Relaxed structures: FePtNi6

The amount of Au in FePtNi6 was varied, by putting it in place of one Ni atom (next to 8 Ni and 4 Pt) in cells of 32, 16 and 8 atoms. In each cell the atoms and the lattice relaxed.

Au substituting for Ni (next to 8 Ni and 4 Pt) in FePtNi6 (P4/mmm), 4.17% Au, spin-polarized, relaxed in PBEsol (VASP):
{"group": "I4/mmm", "cell": {"a": 7.182, "c": 14.092}, "sites": [["Au", "2b", 0, 0, 0.5], ["Fe", "8f", 0.25, 0.25, 0.25], ["Ni", "2a", 0, 0, 0], ["Ni", "4c", 0, 0.5, 0], ["Ni", "4d", 0, 0.5, 0.25], ["Ni", "4e", 0, 0, 0.2522], ["Ni", "16n", 0, 0.2485, 0.1326], ["Ni", "16n", 0, 0.2571, 0.3684], ["Pt", "8h", 0.2415, 0.2415, 0]]}

Au substituting for Ni (next to 8 Ni and 4 Pt) in FePtNi6 (P4/mmm), 8.33% Au, spin-polarized, relaxed in PBEsol (VASP):
{"group": "I4/mmm", "cell": {"a": 5.156, "c": 13.955}, "sites": [["Au", "2a", 0, 0, 0], ["Fe", "4d", 0, 0.5, 0.25], ["Ni", "2b", 0, 0, 0.5], ["Ni", "4e", 0, 0, 0.2471], ["Ni", "16m", 0.2427, 0.2427, 0.3665], ["Pt", "4c", 0, 0.5, 0]]}

Au substituting for Ni (next to 8 Ni and 4 Pt) in FePtNi6 (P4/mmm), 16.7% Au, spin-polarized, relaxed in PBEsol (VASP):
8
Lattice="3.7226 0 0 0 3.7226 0 0 0 6.9255" pbc="T T T"
Pt 0 0 0
Au 1.861 1.861 0
Ni 1.861 0 1.896
Ni 0 1.861 1.896
Fe 0 0 3.463
Ni 1.861 1.861 3.463
Ni 1.861 0 5.029
Ni 0 1.861 5.029
